Relaxed structures: Hf4ZrSe10

Sheets with different numbers of layers were taken from layered Hf4ZrSe10, stacked as in the bulk. Each sheet stands free in vacuum, and its atoms and in-plane lattice relaxed.

Hf4ZrSe10 (C2/m), relaxed in PBE+D3(BJ) (GPAW):
{"group": "C2/m", "cell": {"a": 13.739, "b": 3.725, "c": 14.241, "beta": 92.69}, "sites": [["Hf", "4i", 0.1003, 0.5, 0.2999], ["Hf", "4i", 0.2002, 0, 0.1], ["Se", "4i", 0.0375, 0, 0.6866], ["Se", "4i", 0.0624, 0.5, 0.1143], ["Se", "4i", 0.1389, 0.5, 0.4851], ["Se", "4i", 0.162, 0, 0.9145], ["Se", "4i", 0.2382, 0, 0.2855], ["Zr", "2c", 0, 0, 0.5]]}

A sheet of Hf4ZrSe10 (C2/m), 1 layer, relaxed in PBE+D3(BJ) (GPAW):
15
Lattice="16.2692 -0.0026 0 -0.4303 3.7195 0 0 0 16.1951" pbc="T T F"
Se 2.142 0.248 6.514
Se 8.545 0.988 6.509
Se 14.99 1.734 6.51
Se 5.134 2.478 6.517
Se 11.57 3.223 6.507
Hf 0 0 8.095
Hf 6.416 0.742 8.103
Hf 12.846 1.486 8.093
Hf 2.992 2.231 8.1
Zr 9.416 2.974 8.098
Se 4.272 0.494 9.685
Se 10.717 1.24 9.687
Se 0.85 1.983 9.681
Se 7.261 2.725 9.688
Se 13.698 3.469 9.678

A sheet of Hf4ZrSe10 (C2/m), 2 layers, relaxed in PBE+D3(BJ) (GPAW):
30
Lattice="16.235 -0.0028 0 -0.4294 3.712 0 0 0 22.2655" pbc="T T F"
Se 2.136 0.247 6.497
Se 8.531 0.987 6.497
Se 14.955 1.73 6.498
Se 5.124 2.474 6.498
Se 11.545 3.216 6.499
Hf 0 0 8.084
Hf 6.403 0.741 8.087
Hf 12.818 1.483 8.086
Hf 2.987 2.226 8.084
Zr 9.394 2.968 8.096
Se 4.264 0.493 9.668
Se 10.694 1.237 9.683
Se 0.851 1.979 9.668
Se 7.242 2.719 9.677
Se 13.671 3.462 9.671
Se 2.139 0.247 12.597
Se 8.537 0.988 12.595
Se 14.966 1.731 12.589
Se 5.122 2.473 12.597
Se 11.514 3.213 12.583
Hf 0 0 14.179
Hf 6.402 0.741 14.181
Zr 12.814 1.482 14.17
Hf 2.986 2.226 14.181
Hf 9.39 2.967 14.179
Se 4.266 0.494 15.769
Se 10.663 1.233 15.767
Se 0.849 1.979 15.767
Se 7.253 2.72 15.767
Se 13.677 3.463 15.768
